Relaxed structures: CaCdZn2O4

Biaxial strain was applied to CaCdZn2O4 in the (010) plane. Positive strain is tensile. Indices refer to the conventional cell of the ordered crystal (Amm2). The atoms and the rest of the lattice relaxed, so that the only stress is the imposed one.

CaCdZn2O4 (Amm2), relaxed in PBEsol (Quantum ESPRESSO):
{"group": "Amm2", "cell": {"a": 3.434, "b": 7.913, "c": 8.657}, "sites": [["Ca", "2a", 0, 0, 0.6866], ["Cd", "2a", 0, 0, 0.3153], ["O", "2b", 0.5, 0, 0.166], ["O", "2b", 0.5, 0, 0.8365], ["O", "4d", 0, 0.1997, 0.4997], ["Zn", "4e", 0.5, 0.1761, 0.9981]]}

CaCdZn2O4 (Amm2), relaxed in vdW-DF-C09 (SIESTA):
{"group": "Amm2", "cell": {"a": 3.484, "b": 7.809, "c": 8.584}, "sites": [["Ca", "2a", 0, 0, 0.6885], ["Cd", "2a", 0, 0, 0.3132], ["O", "2b", 0.5, 0, 0.1681], ["O", "2b", 0.5, 0, 0.8346], ["O", "4d", 0, 0.2008, 0.5], ["Zn", "4e", 0.5, 0.1782, 0.9978]]}

CaCdZn2O4 (Amm2), -1.5% biaxial strain in the (010) plane, relaxed in PBEsol (Quantum ESPRESSO):
{"group": "Amm2", "cell": {"a": 3.383, "b": 8.064, "c": 8.527}, "sites": [["Ca", "2a", 0, 0, 0.6846], ["Cd", "2a", 0, 0, 0.3172], ["O", "2b", 0.5, 0, 0.1645], ["O", "2b", 0.5, 0, 0.8376], ["O", "4d", 0, 0.1993, 0.4998], ["Zn", "4e", 0.5, 0.1752, 0.9982]]}

CaCdZn2O4 (Amm2), -1.5% biaxial strain in the (010) plane, relaxed in vdW-DF-C09 (SIESTA):
{"group": "Amm2", "cell": {"a": 3.432, "b": 7.976, "c": 8.455}, "sites": [["Ca", "2a", 0, 0, 0.6867], ["Cd", "2a", 0, 0, 0.3151], ["O", "2b", 0.5, 0, 0.1663], ["O", "2b", 0.5, 0, 0.836], ["O", "4d", 0, 0.2001, 0.5], ["Zn", "4e", 0.5, 0.1775, 0.998]]}

CaCdZn2O4 (Amm2), +1.5% biaxial strain in the (010) plane, relaxed in PBEsol (Quantum ESPRESSO):
{"group": "Amm2", "cell": {"a": 3.486, "b": 7.757, "c": 8.787}, "sites": [["Ca", "2a", 0, 0, 0.6884], ["Cd", "2a", 0, 0, 0.3135], ["O", "2b", 0.5, 0, 0.1674], ["O", "2b", 0.5, 0, 0.8354], ["O", "4d", 0, 0.2002, 0.4996], ["Zn", "4e", 0.5, 0.177, 0.998]]}

CaCdZn2O4 (Amm2), +1.5% biaxial strain in the (010) plane, relaxed in vdW-DF-C09 (SIESTA):
{"group": "Amm2", "cell": {"a": 3.537, "b": 7.647, "c": 8.713}, "sites": [["Ca", "2a", 0, 0, 0.6905], ["Cd", "2a", 0, 0, 0.3113], ["O", "2b", 0.5, 0, 0.1698], ["O", "2b", 0.5, 0, 0.8334], ["O", "4d", 0, 0.2015, 0.4999], ["Zn", "4e", 0.5, 0.1792, 0.9977]]}

CaCdZn2O4 (Amm2), +3% biaxial strain in the (010) plane, relaxed in PBEsol (Quantum ESPRESSO):
{"group": "Amm2", "cell": {"a": 3.537, "b": 7.609, "c": 8.917}, "sites": [["Ca", "2a", 0, 0, 0.6902], ["Cd", "2a", 0, 0, 0.312], ["O", "2b", 0.5, 0, 0.1688], ["O", "2b", 0.5, 0, 0.8343], ["O", "4d", 0, 0.2008, 0.4995], ["Zn", "4e", 0.5, 0.1779, 0.9978]]}

CaCdZn2O4 (Amm2), +3% biaxial strain in the (010) plane, relaxed in vdW-DF-C09 (SIESTA):
{"group": "Amm2", "cell": {"a": 3.589, "b": 7.487, "c": 8.842}, "sites": [["Ca", "2a", 0, 0, 0.6924], ["Cd", "2a", 0, 0, 0.3098], ["O", "2b", 0.5, 0, 0.1711], ["O", "2b", 0.5, 0, 0.8322], ["O", "4d", 0, 0.2023, 0.4998], ["Zn", "4e", 0.5, 0.1804, 0.9974]]}

CaCdZn2O4 (Amm2), +3% biaxial strain in the (010) plane, other dimensions held, relaxed in PBEsol (Quantum ESPRESSO):
{"group": "Amm2", "cell": {"a": 3.537, "b": 7.913, "c": 8.917}, "sites": [["Ca", "2a", 0, 0, 0.6885], ["Cd", "2a", 0, 0, 0.3137], ["O", "2b", 0.5, 0, 0.1671], ["O", "2b", 0.5, 0, 0.8362], ["O", "4d", 0, 0.1998, 0.4994], ["Zn", "4e", 0.5, 0.1754, 0.9979]]}

CaCdZn2O4 (Amm2), +3% biaxial strain in the (010) plane, other dimensions held, relaxed in vdW-DF-C09 (SIESTA):
{"group": "Amm2", "cell": {"a": 3.589, "b": 7.809, "c": 8.842}, "sites": [["Ca", "2a", 0, 0, 0.6904], ["Cd", "2a", 0, 0, 0.3115], ["O", "2b", 0.5, 0, 0.1693], ["O", "2b", 0.5, 0, 0.8342], ["O", "4d", 0, 0.2008, 0.4997], ["Zn", "4e", 0.5, 0.1774, 0.9977]]}
